Relaxed structures: Cd3Zn3S2Se4

In Cd3Zn3S2Se4, a fraction x of the Se atoms was replaced by Te. Every composition used one cell of 12 atoms with 4 of these sites, and the atoms and the lattice relaxed.

Cd3Zn3S2TeSe3 (Pm), relaxed in PBEsol (VASP):
{"group": "Pm", "cell": {"a": 7.153, "b": 4.125, "c": 10.136, "beta": 90.16}, "sites": [["Cd", "1a", 0.3375, 0, 0.3405], ["Cd", "1b", 0.1557, 0.5, 0.6876], ["Cd", "1b", 0.8303, 0.5, 0.3162], ["S", "1a", 0.9778, 0, 0.764], ["S", "1b", 0.8345, 0.5, 0.066], ["Se", "1a", 0.6766, 0, 0.4306], ["Se", "1b", 0.1584, 0.5, 0.4293], ["Se", "1b", 0.5182, 0.5, 0.7464], ["Te", "1a", 0.3319, 0, 0.067], ["Zn", "1a", 0.6781, 0, 0.6722], ["Zn", "1a", 0.9748, 0, 0.9929], ["Zn", "1b", 0.5261, 0.5, 0.9873]]}

Cd3Zn3S2Te2Se2 (Pm), relaxed in r2SCAN (VASP):
{"group": "Pm", "cell": {"a": 7.265, "b": 4.201, "c": 10.388, "beta": 90.03}, "sites": [["Cd", "1a", 0.3235, 0, 0.6622], ["Cd", "1b", 0.1563, 0.5, 0.3148], ["Cd", "1b", 0.8406, 0.5, 0.6964], ["S", "1a", 0.9819, 0, 0.2354], ["S", "1b", 0.8366, 0.5, 0.9415], ["Se", "1b", 0.1561, 0.5, 0.5699], ["Se", "1b", 0.5164, 0.5, 0.2461], ["Te", "1a", 0.3309, 0, 0.932], ["Te", "1a", 0.6755, 0, 0.5672], ["Zn", "1a", 0.6789, 0, 0.3137], ["Zn", "1a", 0.9793, 0, 0.0113], ["Zn", "1b", 0.524, 0.5, 0.0095]]}

Cd3Zn3S2Te2Se2 (Pm), relaxed in PBEsol (VASP):
{"group": "Pm", "cell": {"a": 7.209, "b": 4.17, "c": 10.308, "beta": 90.05}, "sites": [["Cd", "1a", 0.3239, 0, 0.662], ["Cd", "1b", 0.156, 0.5, 0.315], ["Cd", "1b", 0.8404, 0.5, 0.697], ["S", "1a", 0.9827, 0, 0.2358], ["S", "1b", 0.8371, 0.5, 0.9415], ["Se", "1b", 0.1556, 0.5, 0.5702], ["Se", "1b", 0.5155, 0.5, 0.2462], ["Te", "1a", 0.3307, 0, 0.9314], ["Te", "1a", 0.6762, 0, 0.5675], ["Zn", "1a", 0.6788, 0, 0.3136], ["Zn", "1a", 0.9791, 0, 0.011], ["Zn", "1b", 0.524, 0.5, 0.0087]]}

Cd3Zn3S2Te3Se (Pm), relaxed in PBEsol (VASP):
{"group": "Pm", "cell": {"a": 7.313, "b": 4.233, "c": 10.358, "beta": 90.11}, "sites": [["Cd", "1a", 0.3518, 0, 0.3361], ["Cd", "1b", 0.1407, 0.5, 0.6974], ["Cd", "1b", 0.8224, 0.5, 0.3094], ["S", "1a", 0.9748, 0, 0.7698], ["S", "1b", 0.8333, 0.5, 0.0653], ["Se", "1a", 0.6839, 0, 0.4239], ["Te", "1a", 0.3308, 0, 0.0676], ["Te", "1b", 0.157, 0.5, 0.4304], ["Te", "1b", 0.5175, 0.5, 0.7455], ["Zn", "1a", 0.6905, 0, 0.6624], ["Zn", "1a", 0.9718, 0, 0.9954], ["Zn", "1b", 0.5254, 0.5, 0.997]]}

Cd3Zn3S2Te4 (Pm), relaxed in r2SCAN (VASP):
{"group": "Pm", "cell": {"a": 7.451, "b": 4.31, "c": 10.611, "beta": 90.19}, "sites": [["Cd", "1a", 0.339, 0, 0.3322], ["Cd", "1b", 0.1402, 0.5, 0.6946], ["Cd", "1b", 0.8338, 0.5, 0.2986], ["S", "1a", 0.9783, 0, 0.7707], ["S", "1b", 0.8349, 0.5, 0.0588], ["Te", "1a", 0.3301, 0, 0.0677], ["Te", "1a", 0.6829, 0, 0.4263], ["Te", "1b", 0.157, 0.5, 0.4305], ["Te", "1b", 0.5147, 0.5, 0.752], ["Zn", "1a", 0.6903, 0, 0.6774], ["Zn", "1a", 0.9749, 0, 0.992], ["Zn", "1b", 0.5238, 0.5, 0.9992]]}

Cd3Zn3S2Te4 (Pm), relaxed in PBEsol (VASP):
{"group": "Pm", "cell": {"a": 7.386, "b": 4.274, "c": 10.52, "beta": 90.11}, "sites": [["Cd", "1a", 0.338, 0, 0.3328], ["Cd", "1b", 0.1408, 0.5, 0.6945], ["Cd", "1b", 0.8324, 0.5, 0.2976], ["S", "1a", 0.9797, 0, 0.7702], ["S", "1b", 0.8357, 0.5, 0.0585], ["Te", "1a", 0.3301, 0, 0.0683], ["Te", "1a", 0.6827, 0, 0.426], ["Te", "1b", 0.1549, 0.5, 0.4306], ["Te", "1b", 0.5145, 0.5, 0.7521], ["Zn", "1a", 0.6912, 0, 0.6771], ["Zn", "1a", 0.9759, 0, 0.9921], ["Zn", "1b", 0.5241, 0.5, 0.0003]]}
